Trigonal MnFe2CuGe2 from first principles

This crystal was built from MnFe2NiGe2 (P3m1; itself made from MnCoGe by substitution) by replacing Ni by Cu.

Method
VASP relaxed the cell in PBEsol, with PBE PAW potentials (Mn_pv, Fe, Cu, Ge_d), a 500 eV cutoff, Gaussian smearing of 0.1 eV. A copy was also relaxed with the machine-learned potential MACE-MPA-0.

Computing times, on virtual CPUs of a shared server
Method | k-points | One run
PBEsol (VASP) | 11×11×8 | 2.4 min on 4 CPUs
MACE-MPA-0 | n/a | under 1 s on 1 CPU
One run is the wall time to compute the 6-atom cell from scratch, at fixed geometry with those k-points, plus any analysis of its bands, orbitals and charges, which differs between methods.

The density of states is a broadened average over interpolated bands, and can be 20% or more from the value at the Fermi level itself. The formation energy's elemental references include antiferromagnetic fcc Mn. Bulk MnFe2CuGe2 was computed with parallel spins. At its relaxed geometry under PBEsol, the lower of two antiparallel starts ends about 40 meV per magnetic atom higher, and no other order was tried.

Structure
data_MnFe2CuGe2
_symmetry_space_group_name_H-M 'P3m1'
_symmetry_Int_Tables_number 156
_cell_length_a 4.053
_cell_length_b 4.053
_cell_length_c 5.063
_cell_angle_alpha 90
_cell_angle_beta 90
_cell_angle_gamma 120
loop_
_atom_site_label
_atom_site_fract_x
_atom_site_fract_y
_atom_site_fract_z
Mn1 0 0 0.9937
Fe1 0 0 0.5032
Fe2 0.3333 0.6667 0.7572
Cu1 0.6667 0.3333 0.2445
Ge1 0.6667 0.3333 0.7426
Ge2 0.3333 0.6667 0.2588

Stability
At 0 K, MACE-MPA-0 finds no imaginary vibration in a supercell of 48 atoms.

Properties
Formation energy (eV/atom): PBEsol gives −0.060, MACE-MPA-0 gives −0.038
Spin moment per atom (μB): PBEsol gives 0.92
Volume per atom (Å³): PBEsol gives 12.00, MACE-MPA-0 gives 12.79
Bulk modulus (GPa): MACE-MPA-0 gives 115
Density of states at E_F (states/eV per atom): PBEsol gives 0.76

It has no band gap in PBEsol, and the states at the Fermi level are mainly Fe d and Mn d.